Cd2Hg4SOTe4 (C2)

Cd2Hg4SOTe4 was derived from CdZn2STe2 (Imm2; itself made from ZnTe by substitution) by replacing 50% of the S by O in an ordered pattern, then replacing Zn by Hg.

We optimised the atoms and lattice with plane-wave r2SCAN in our DFT code, keeping the symmetry. For comparison we relaxed it with PBEsol (our DFT code) and the machine-learned potential SevenNet-0+D3(BJ).

Computing times, on virtual CPUs of a shared AMD EPYC server
Method | k-points | One run
r2SCAN (our DFT code) | 4×4×4 | 2.3 min on 1 CPU
PBEsol (our DFT code) | 4×4×4 | 85 s on 1 CPU
SevenNet-0+D3(BJ) | n/a | under 1 s on 1 CPU
One run is the wall time to compute the 12-atom cell from scratch, at fixed geometry with those k-points, plus any analysis of its bands, orbitals and charges, which differs between methods.

A machine-learned potential finds that this structure, once disturbed, distorts and gains at least 13 meV per atom. The formation energy's elemental references include the S8 molecule.

Formation energy (eV/atom): r2SCAN gives −0.327, PBEsol gives −0.244, SevenNet-0+D3(BJ) gives −0.249
Volume per atom (Å³): r2SCAN gives 29.83, PBEsol gives 29.04, SevenNet-0+D3(BJ) gives 29.82
Highest TO phonon at Γ (cm⁻¹): r2SCAN gives 390, PBEsol gives 385, SevenNet-0+D3(BJ) gives 338

It has no band gap in r2SCAN. mBJ in the program VASP has no result, as it failed a test of convergence.

At 0 K, r2SCAN finds a vibration that is very soft or unstable.

Monoclinic, C2 (No. 5), with a = 6.281 Å, b = 18.124 Å, c = 6.289 Å, β = 90.2°
O 2a (0, 0.1680, 0)
S 2b (0, 0.6738, 1/2)
Hg 4c (0.245, 0.1056, 0.230), 4c (0.257, 0.4152, 0.267)
Cd 4c (0.279, 0.7256, 0.217)
Te 2a (0, 0.5072, 0), 2b (0, 0.0160, 1/2), 2a (0, 0.8230, 0), 2b (0, 0.3192, 1/2)

Cd has 1 O at 2.21, 1 S at 2.67 and 2 Te at 2.82 to 2.83 Å.